Relaxed structures: MgCd4S2Te3

Films of MgCd4S2Te3 with (11-20) faces were cut to different thicknesses. Each has the bulk's composition, and bare surfaces. Indices refer to the conventional cell of the ordered crystal (R3m). The in-plane lattice was held at the bulk's, and all atoms relaxed.

The (11-20) surface of MgCd4S2Te3 (R3m), 4.4 Å film, relaxed in r2SCAN (VASP):
20
Lattice="18.2487 -0.0043 0 -1.0734 7.5968 0 0 0 15.1953" pbc="T T F"
Te 0.137 6.154 6.042
Te 4.466 1.864 6.077
Te 11.935 0.214 6.165
S 15.211 3.17 6.578
S 7.751 4.81 6.626
Cd 6.888 2.547 7.232
Cd 2.524 7.042 7.177
Cd 14.372 0.924 7.275
Cd 17.49 3.841 7.324
Mg 9.932 5.496 7.293
Cd 18.027 0.043 7.872
Mg 10.469 1.698 7.902
Cd 13.835 4.723 7.921
Cd 3.061 3.244 8.018
Cd 6.352 6.345 7.963
S 8.288 1.012 8.569
S 14.675 6.968 8.617
Te 11.398 4.012 9.031
Te 3.929 5.662 9.118
Te 0.674 2.356 9.153

The (11-20) surface of MgCd4S2Te3 (R3m), 4.4 Å film, relaxed in PBEsol (VASP):
20
Lattice="18.1166 -0.0002 0 -1.064 7.5298 0 0 0 15.1953" pbc="T T F"
Te 11.857 0.236 6.134
Te 4.447 1.821 6.087
Te 0.132 6.111 6.059
S 15.085 3.172 6.565
S 7.695 4.744 6.602
Cd 6.853 2.496 7.239
Cd 2.512 6.959 7.193
Cd 14.264 0.94 7.27
Cd 17.351 3.818 7.323
Mg 9.863 5.468 7.305
Cd 17.883 0.054 7.873
Mg 10.395 1.703 7.89
Cd 13.732 4.705 7.925
Cd 3.044 3.194 8.002
Cd 6.321 6.261 7.956
S 8.227 0.979 8.593
S 14.553 6.937 8.63
Te 0.664 2.347 9.136
Te 11.325 4 9.062
Te 3.915 5.586 9.108

The (11-20) surface of MgCd4S2Te3 (R3m), 6.6 Å film, relaxed in r2SCAN (VASP):
30
Lattice="18.2487 -0.0043 0 -1.0734 7.5968 0 0 0 17.3907" pbc="T T F"
Te 4.462 1.974 6.141
Te -0.173 6.478 6.133
Te 11.759 0.391 6.243
S 15.032 3.284 6.564
S 7.664 4.879 6.576
Mg 9.945 5.443 6.839
Cd 2.452 7.045 6.808
Cd 17.402 3.906 6.876
Cd 14.353 0.93 7.037
Cd 7.032 2.508 7.009
S 8.265 1.033 8.695
Mg 10.719 1.308 8.695
Te 0.694 2.473 8.695
Cd 3.548 2.818 8.695
Te 11.37 4.028 8.695
Cd 14.185 4.432 8.695
Te 3.952 5.639 8.695
Cd 6.78 6.024 8.695
S 14.545 7.042 8.695
Cd 17.13 7.311 8.695
Cd 14.353 0.93 10.353
Cd 7.032 2.508 10.382
Cd 17.402 3.906 10.515
Mg 9.945 5.443 10.552
Cd 2.452 7.045 10.583
S 15.032 3.284 10.827
S 7.664 4.879 10.815
Te 11.759 0.391 11.147
Te 4.462 1.974 11.25
Te -0.173 6.478 11.257

The (11-20) surface of MgCd4S2Te3 (R3m), 6.6 Å film, relaxed in PBEsol (VASP):
30
Lattice="18.1166 -0.0002 0 -1.064 7.5298 0 0 0 17.3907" pbc="T T F"
Te 11.686 0.41 6.232
Te 4.422 1.959 6.159
Te -0.17 6.425 6.154
S 14.922 3.268 6.567
S 7.58 4.842 6.574
Cd 2.434 6.983 6.844
Cd 17.277 3.88 6.913
Mg 9.868 5.403 6.858
Cd 6.97 2.486 7.039
Cd 14.253 0.933 7.066
S 8.2 1.014 8.695
Mg 10.66 1.28 8.695
Te 0.698 2.437 8.695
Cd 3.522 2.784 8.695
Te 11.311 3.99 8.695
Cd 14.1 4.392 8.695
Te 3.932 5.575 8.695
Cd 6.738 5.961 8.695
S 14.449 6.978 8.695
Cd 17.014 7.239 8.695
Cd 14.253 0.933 10.324
Cd 6.97 2.486 10.351
Cd 17.277 3.88 10.477
Mg 9.868 5.403 10.532
Cd 2.434 6.983 10.547
S 14.922 3.268 10.824
S 7.58 4.842 10.817
Te 11.686 0.41 11.159
Te 4.422 1.959 11.232
Te -0.17 6.425 11.236

The (11-20) surface of MgCd4S2Te3 (R3m), 8.8 Å film, relaxed in r2SCAN (VASP):
40
Lattice="18.2487 -0.0043 0 -1.0734 7.5968 0 0 0 19.586" pbc="T T F"
Te 4.478 1.964 6.015
Te -0.112 6.427 5.971
Te 11.781 0.381 6.147
S 14.992 3.289 6.63
S 7.684 4.87 6.64
Cd 2.437 7.097 6.87
Cd 17.346 3.974 6.981
Mg 9.942 5.505 6.987
Cd 14.275 0.956 7.209
Cd 6.935 2.539 7.164
Cd 3.365 2.931 8.398
Cd 17.076 7.395 8.386
Mg 10.641 1.387 8.471
Cd 6.743 6.098 8.623
Cd 14.139 4.492 8.668
Te 3.934 5.686 8.748
S 8.223 1.083 8.779
Te 0.581 2.514 8.796
Te 11.33 4.06 8.833
S 14.549 7.072 8.762
Te 11.866 0.262 10.753
Te 4.471 1.888 10.838
S 15.086 3.274 10.824
S 7.686 4.881 10.807
Te 0.044 6.313 10.79
Cd 14.675 0.693 10.918
Cd 7.28 2.3 10.963
Mg 10.104 5.186 11.115
Cd 17.612 3.596 11.2
Cd 2.828 6.73 11.188
Cd 13.739 4.754 12.377
Cd 6.398 6.338 12.422
Cd 17.883 0.176 12.604
Mg 10.478 1.706 12.599
Cd 2.973 3.299 12.716
S 8.221 1.072 12.946
S 14.456 7.087 12.956
Te 11.245 4.18 13.439
Te 0.425 2.629 13.615
Te 3.941 5.762 13.571

The (11-20) surface of MgCd4S2Te3 (R3m), 8.8 Å film, relaxed in PBEsol (VASP):
40
Lattice="18.1166 -0.0002 0 -1.064 7.5298 0 0 0 19.586" pbc="T T F"
Te 4.439 1.95 6.039
Te -0.103 6.37 5.998
Te 11.722 0.382 6.127
S 14.878 3.267 6.646
S 7.613 4.834 6.657
Cd 2.419 7.04 6.914
Cd 17.215 3.949 7.026
Mg 9.872 5.472 7.056
Cd 14.174 0.95 7.244
Cd 6.87 2.524 7.2
Mg 10.563 1.371 8.439
Cd 3.334 2.906 8.403
Cd 16.96 7.336 8.39
Cd 6.688 6.04 8.637
Cd 14.052 4.451 8.683
S 8.149 1.068 8.788
Te 0.579 2.492 8.817
Te 3.902 5.632 8.772
S 14.457 7.009 8.77
Te 11.271 4.016 8.881
Te 11.803 0.251 10.705
Te 4.434 1.867 10.814
S 14.989 3.244 10.816
S 7.617 4.833 10.798
Te 0.047 6.257 10.769
Cd 14.584 0.686 10.903
Cd 7.219 2.275 10.949
Mg 10.031 5.136 11.147
Cd 17.492 3.571 11.196
Cd 2.802 6.671 11.183
Cd 13.642 4.715 12.342
Cd 6.338 6.289 12.386
Mg 10.404 1.707 12.53
Cd 17.747 0.185 12.56
Cd 2.951 3.275 12.672
S 8.145 1.07 12.929
S 14.346 7.032 12.94
Te 11.19 4.147 13.459
Te 3.907 5.715 13.547
Te 0.429 2.605 13.588
